Relaxed structures: MnBiInTe4

Sheets with different numbers of (0001) layers were taken from layered MnBiInTe4, stacked as in the bulk. Each sheet stands free in vacuum, and its atoms and in-plane lattice relaxed.

A sheet of MnBiInTe4 (R3m), 1 layer, spin-polarized, relaxed in PBE+D3(BJ) (VASP):
7
Lattice="4.2024 0 0 -2.1012 3.6394 0 0 0 23.7041" pbc="T T F"
Te 0 0 6.522
Bi 0 2.426 8.328
Te 2.101 1.213 10.508
Mn 0 0 12.039
Te 0 2.426 13.553
In 2.101 1.213 15.658
Te 0 0 17.172

A sheet of MnBiInTe4 (R3m), 2 layers, spin-polarized, relaxed in PBE+D3(BJ) (VASP):
14
Lattice="4.2001 0 0 -2.1 3.6374 0 0 0 37.0941" pbc="T T F"
Te 0 0 6.518
Bi 0 2.425 8.324
Te 2.1 1.212 10.505
Mn 0 0 12.031
Te 0 2.425 13.545
In 2.1 1.212 15.625
Te 0 0 17.181
Te 0 2.425 19.897
Bi 2.1 1.212 21.708
Te 0 0 23.93
Mn 0 2.425 25.434
Te 2.1 1.212 26.95
In 0 0 29.063
Te 0 2.425 30.579
